Relaxed structures: Ce3Co2Zn2

Hydrostatic pressure was applied to Ce3Co2Zn2. The atoms and the lattice relaxed at each pressure.

Ce3Co2Zn2 (C2/m), relaxed in r2SCAN (VASP):
{"group": "C2/m", "cell": {"a": 11.296, "b": 3.5, "c": 7.537, "beta": 106.94}, "sites": [["Ce", "2a", 0, 0, 0], ["Ce", "4i", 0.198, 0, 0.6879], ["Co", "4i", 0.1742, 0.5, 0.8992], ["Zn", "4i", 0.0335, 0.5, 0.3492]]}

Ce3Co2Zn2 (C2/m), relaxed in SOGGA (VASP):
{"group": "C2/m", "cell": {"a": 11.069, "b": 3.321, "c": 7.399, "beta": 105.19}, "sites": [["Ce", "2a", 0, 0, 0], ["Ce", "4i", 0.205, 0, 0.668], ["Co", "4i", 0.1742, 0.5, 0.9032], ["Zn", "4i", 0.0267, 0.5, 0.3468]]}

Ce3Co2Zn2 (C2/m), at 3 GPa, relaxed in r2SCAN (VASP):
{"group": "C2/m", "cell": {"a": 11.18, "b": 3.392, "c": 7.416, "beta": 105.96}, "sites": [["Ce", "2a", 0, 0, 0], ["Ce", "4i", 0.2021, 0, 0.6779], ["Co", "4i", 0.1746, 0.5, 0.8986], ["Zn", "4i", 0.0307, 0.5, 0.3487]]}

Ce3Co2Zn2 (C2/m), at 3 GPa, relaxed in PBEsol (VASP):
{"group": "C2/m", "cell": {"a": 10.967, "b": 3.257, "c": 7.349, "beta": 104.5}, "sites": [["Ce", "2a", 0, 0, 0], ["Ce", "4i", 0.2074, 0, 0.6579], ["Co", "4i", 0.1728, 0.5, 0.9081], ["Zn", "4i", 0.0241, 0.5, 0.3459]]}

Ce3Co2Zn2 (C2/m), at 3 GPa, relaxed in SOGGA (VASP):
{"group": "C2/m", "cell": {"a": 10.926, "b": 3.207, "c": 7.352, "beta": 104.6}, "sites": [["Ce", "2a", 0, 0, 0], ["Ce", "4i", 0.2084, 0, 0.6546], ["Co", "4i", 0.1723, 0.5, 0.9102], ["Zn", "4i", 0.0232, 0.5, 0.346]]}

Ce3Co2Zn2 (C2/m), at 6 GPa, relaxed in r2SCAN (VASP):
{"group": "C2/m", "cell": {"a": 11.007, "b": 3.245, "c": 7.348, "beta": 104.32}, "sites": [["Ce", "2a", 0, 0, 0], ["Ce", "4i", 0.2074, 0, 0.6581], ["Co", "4i", 0.1712, 0.5, 0.9076], ["Zn", "4i", 0.0245, 0.5, 0.3468]]}

Ce3Co2Zn2 (C2/m), at 6 GPa, relaxed in PBEsol (VASP):
{"group": "C2/m", "cell": {"a": 10.863, "b": 3.189, "c": 7.318, "beta": 104.46}, "sites": [["Ce", "2a", 0, 0, 0], ["Ce", "4i", 0.2087, 0, 0.6528], ["Co", "4i", 0.1713, 0.5, 0.9117], ["Zn", "4i", 0.0232, 0.5, 0.3461]]}

Ce3Co2Zn2 (C2/m), at 6 GPa, relaxed in SOGGA (VASP):
{"group": "C2/m", "cell": {"a": 10.828, "b": 3.151, "c": 7.319, "beta": 104.6}, "sites": [["Ce", "2a", 0, 0, 0], ["Ce", "4i", 0.2093, 0, 0.651], ["Co", "4i", 0.1709, 0.5, 0.9129], ["Zn", "4i", 0.0226, 0.5, 0.3462]]}

Ce3Co2Zn2 (C2/m), at 9 GPa, relaxed in r2SCAN (VASP):
{"group": "C2/m", "cell": {"a": 10.907, "b": 3.18, "c": 7.33, "beta": 104.4}, "sites": [["Ce", "2a", 0, 0, 0], ["Ce", "4i", 0.2088, 0, 0.6535], ["Co", "4i", 0.1701, 0.5, 0.9109], ["Zn", "4i", 0.0234, 0.5, 0.347]]}

Ce3Co2Zn2 (C2/m), at 9 GPa, relaxed in PBEsol (VASP):
{"group": "C2/m", "cell": {"a": 10.778, "b": 3.143, "c": 7.287, "beta": 104.51}, "sites": [["Ce", "2a", 0, 0, 0], ["Ce", "4i", 0.2094, 0, 0.6505], ["Co", "4i", 0.1701, 0.5, 0.9138], ["Zn", "4i", 0.0229, 0.5, 0.3464]]}

Ce3Co2Zn2 (C2/m), at 9 GPa, relaxed in SOGGA (VASP):
{"group": "C2/m", "cell": {"a": 10.749, "b": 3.11, "c": 7.283, "beta": 104.64}, "sites": [["Ce", "2a", 0, 0, 0], ["Ce", "4i", 0.21, 0, 0.6493], ["Co", "4i", 0.1697, 0.5, 0.9147], ["Zn", "4i", 0.0224, 0.5, 0.3466]]}
